Crystal record: Co3Cu (P-6m2)

The starting structure is that of Co (P-3m1), with 1/4 of the Co replaced by Cu in one ordered arrangement.

Method
The geometry is from PBE (VASP, 500 eV cutoff) under symmetry constraints. Single-point runs followed with r2SCAN (GPAW). Values from the machine-learned potential PET-OMat-S follow a separate relaxation.

Computing times, on virtual CPUs of a shared server
Method | k-points | One run
PBE (VASP) | 16×16×4 | not given
r2SCAN (GPAW) | 16×16×4 | 4.5 min on 6 CPUs
PET-OMat-S | n/a | under 1 s on 1 CPU
One run is the wall time to compute the 4-atom cell from scratch, at fixed geometry with those k-points, plus any analysis of its bands, orbitals and charges, which differs between methods.

The density of states is a broadened average over interpolated bands, and can be 20% or more from the value at the Fermi level itself. Bulk Co3Cu was computed with parallel spins. At its relaxed geometry under PBE, the lower of two antiparallel starts ends within 15 meV per magnetic atom, so the true order is left open. The k-mesh alone can make changes of about 3% in the density of states, so its trend here is hardly resolved.

Structure
Hexagonal, P-6m2 (No. 187), with a = 2.500 Å, c = 8.232 Å
Co 2i (2/3, 1/3, 0.259), 1d (1/3, 2/3, 1/2)
Cu 1c (1/3, 2/3, 0)

Properties
Property | Method and value
Formation energy (eV/atom) | PBE gives 0.071, PET-OMat-S gives 0.065
Bulk modulus (GPa) | PBE gives 183, PET-OMat-S gives 172
Density of states within 0.4 eV of E_F (states/eV per atom) | PBE gives 0.97, r2SCAN gives 0.82
Shear modulus (GPa) | PBE gives 68, PET-OMat-S gives 76

Stability
At 0 K, PBE finds no imaginary vibration at the zone centre. In PBE it is unstable against its elements.